Relaxed structures: KPtIn

In KPtIn, every Pt atom was replaced by Cu, Rh, Pd or Ir. Each began in the structure of KPtIn, and the atoms and the lattice relaxed within its symmetry.

KCuIn (F-43m), held on the lattice of KPtIn, relaxed in PBE (VASP):
{"group": "F-43m", "cell": {"a": 6.986}, "sites": [["Cu", "4a", 0, 0, 0], ["In", "4d", 0.25, 0.25, 0.75], ["K", "4c", 0.25, 0.25, 0.25]]}
